Relaxed structures: CaLa2Al2

In CaLa2Al2, every Ca atom was replaced by Sc, Sr or Y. Each began in the structure of CaLa2Al2, and the atoms and the lattice relaxed within its symmetry.

CaLa2Al2 (Cmmm), relaxed in mBEEF (VASP):
{"group": "Cmmm", "cell": {"a": 4.306, "b": 16.543, "c": 4.618}, "sites": [["Al", "4i", 0, 0.2042, 0], ["Ca", "2a", 0, 0, 0], ["La", "4j", 0, 0.3475, 0.5]]}

CaLa2Al2 (Cmmm), relaxed in vdW-DF-C09 (SIESTA):
{"group": "Cmmm", "cell": {"a": 4.324, "b": 16.025, "c": 4.397}, "sites": [["Al", "4i", 0, 0.2031, 0], ["Ca", "2a", 0, 0, 0], ["La", "4j", 0, 0.3585, 0.5]]}

ScLa2Al2 (Cmmm), unstable to distortion according to a learned potential, relaxed in mBEEF (VASP) (doubtful: it relaxed to a cell whose proportions differ from the given one's by over 8%):
{"group": "Cmmm", "cell": {"a": 4.514, "b": 15.309, "c": 3.987}, "sites": [["Al", "4i", 0, 0.2023, 0], ["La", "4j", 0, 0.3779, 0.5], ["Sc", "2a", 0, 0, 0]]}

ScLa2Al2 (Cmmm), unstable to distortion according to a learned potential, relaxed in vdW-DF-C09 (SIESTA):
{"group": "Cmmm", "cell": {"a": 4.6, "b": 15.261, "c": 3.739}, "sites": [["Al", "4i", 0, 0.2013, 0], ["La", "4j", 0, 0.3816, 0.5], ["Sc", "2a", 0, 0, 0]]}

SrLa2Al2 (Cmmm), relaxed in mBEEF (VASP):
{"group": "Cmmm", "cell": {"a": 4.334, "b": 17.398, "c": 4.656}, "sites": [["Al", "4i", 0, 0.2056, 0], ["La", "4j", 0, 0.3391, 0.5], ["Sr", "2a", 0, 0, 0]]}

SrLa2Al2 (Cmmm), relaxed in vdW-DF-C09 (SIESTA):
{"group": "Cmmm", "cell": {"a": 4.296, "b": 16.73, "c": 4.511}, "sites": [["Al", "4i", 0, 0.2038, 0], ["La", "4j", 0, 0.3495, 0.5], ["Sr", "2a", 0, 0, 0]]}

YLa2Al2 (Cmmm), relaxed in mBEEF (VASP):
{"group": "Cmmm", "cell": {"a": 4.316, "b": 15.642, "c": 4.548}, "sites": [["Al", "4i", 0, 0.2023, 0], ["La", "4j", 0, 0.3612, 0.5], ["Y", "2a", 0, 0, 0]]}

YLa2Al2 (Cmmm), relaxed in vdW-DF-C09 (SIESTA):
{"group": "Cmmm", "cell": {"a": 4.298, "b": 15.459, "c": 4.372}, "sites": [["Al", "4i", 0, 0.2013, 0], ["La", "4j", 0, 0.3682, 0.5], ["Y", "2a", 0, 0, 0]]}
